Relaxed structures: InGa3Te2Se2

Biaxial strain was applied to InGa3Te2Se2 in the (0001) plane. Positive strain is tensile. Indices refer to the conventional cell of the ordered crystal (P3m1). The atoms and the rest of the lattice relaxed, so that the only stress is the imposed one.

InGa3Te2Se2 (P3m1), -0.8% biaxial strain in the (0001) plane, relaxed in PBE+D3(BJ) (GPAW):
{"group": "P3m1", "cell": {"a": 3.96, "c": 16.572}, "sites": [["Ga", "1a", 0, 0, 0.8296], ["Ga", "1c", "2/3", "1/3", 0.1718], ["Ga", "1c", "2/3", "1/3", 0.3196], ["In", "1a", 0, 0, 0.6721], ["Se", "1a", 0, 0, 0.105], ["Se", "1c", "2/3", "1/3", 0.5919], ["Te", "1a", 0, 0, 0.3998], ["Te", "1c", "2/3", "1/3", 0.9102]]}

InGa3Te2Se2 (P3m1), -1.6% biaxial strain in the (0001) plane, relaxed in PBE+D3(BJ) (GPAW):
{"group": "P3m1", "cell": {"a": 3.928, "c": 16.644}, "sites": [["Ga", "1a", 0, 0, 0.8292], ["Ga", "1c", "2/3", "1/3", 0.1722], ["Ga", "1c", "2/3", "1/3", 0.3192], ["In", "1a", 0, 0, 0.6726], ["Se", "1a", 0, 0, 0.1047], ["Se", "1c", "2/3", "1/3", 0.5916], ["Te", "1a", 0, 0, 0.4], ["Te", "1c", "2/3", "1/3", 0.9104]]}

InGa3Te2Se2 (P3m1), -2.4% biaxial strain in the (0001) plane, relaxed in PBE+D3(BJ) (GPAW):
{"group": "P3m1", "cell": {"a": 3.896, "c": 16.714}, "sites": [["Ga", "1a", 0, 0, 0.8289], ["Ga", "1c", "2/3", "1/3", 0.1726], ["Ga", "1c", "2/3", "1/3", 0.3189], ["In", "1a", 0, 0, 0.673], ["Se", "1a", 0, 0, 0.1044], ["Se", "1c", "2/3", "1/3", 0.5913], ["Te", "1a", 0, 0, 0.4003], ["Te", "1c", "2/3", "1/3", 0.9106]]}

InGa3Te2Se2 (P3m1), -2.4% biaxial strain in the (0001) plane, other dimensions held, relaxed in PBE+D3(BJ) (GPAW):
{"group": "P3m1", "cell": {"a": 3.896, "c": 16.497}, "sites": [["Ga", "1a", 0, 0, 0.8298], ["Ga", "1c", "2/3", "1/3", 0.1717], ["Ga", "1c", "2/3", "1/3", 0.3196], ["In", "1a", 0, 0, 0.6723], ["Se", "1a", 0, 0, 0.103], ["Se", "1c", "2/3", "1/3", 0.5897], ["Te", "1a", 0, 0, 0.4017], ["Te", "1c", "2/3", "1/3", 0.9123]]}
